Relaxed structures: CuAuSn

Films of CuAuSn were cut with (001) or (100) faces. Each has the bulk's composition, and bare surfaces. Indices refer to the conventional cell of the ordered crystal (I4/mmm). On the tetragonal axes of the simpler crystal in which Sn and Au aren't told apart, (001) is of the type {001} and (100) is of the type {110}. The in-plane lattice was held at the bulk's, and all atoms relaxed.

The (001) surface of CuAuSn (I4/mmm), 12.8 Å film, relaxed in PBEsol (VASP):
12
Lattice="4.0787 0 0 0 4.0787 0 0 0 23.4256" pbc="T T F"
Sn 0 0 6.479
Au 2.039 2.039 6.842
Cu 2.039 0 8.519
Cu 0 2.039 8.519
Au 2.039 2.039 10.242
Sn 0 0 10.44
Sn 2.039 2.039 12.986
Au 0 0 13.184
Cu 2.039 0 14.906
Cu 0 2.039 14.906
Au 0 0 16.584
Sn 2.039 2.039 16.947

The (100) surface of CuAuSn (I4/mmm), 8.1 Å film, relaxed in PBEsol (VASP):
24
Lattice="12.7942 0 0 0 4.0787 0 0 0 19.1103" pbc="T T F"
Sn 1.8 2.039 6.541
Sn 10.994 2.039 6.541
Cu 0 0 6.576
Au 4.57 2.039 6.591
Au 8.224 2.039 6.591
Cu 6.397 0 6.838
Cu 6.397 2.039 8.408
Sn 4.297 0 8.515
Sn 8.497 0 8.515
Au 1.623 0 8.606
Au 11.171 0 8.606
Cu 0 2.039 8.882
Cu 6.397 0 10.228
Au 4.774 2.039 10.504
Au 8.02 2.039 10.504
Sn 2.1 2.039 10.596
Sn 10.694 2.039 10.596
Cu 0 0 10.703
Cu 0 2.039 12.273
Au 1.827 0 12.519
Au 10.967 0 12.519
Cu 6.397 2.039 12.534
Sn 4.597 0 12.57
Sn 8.197 0 12.57
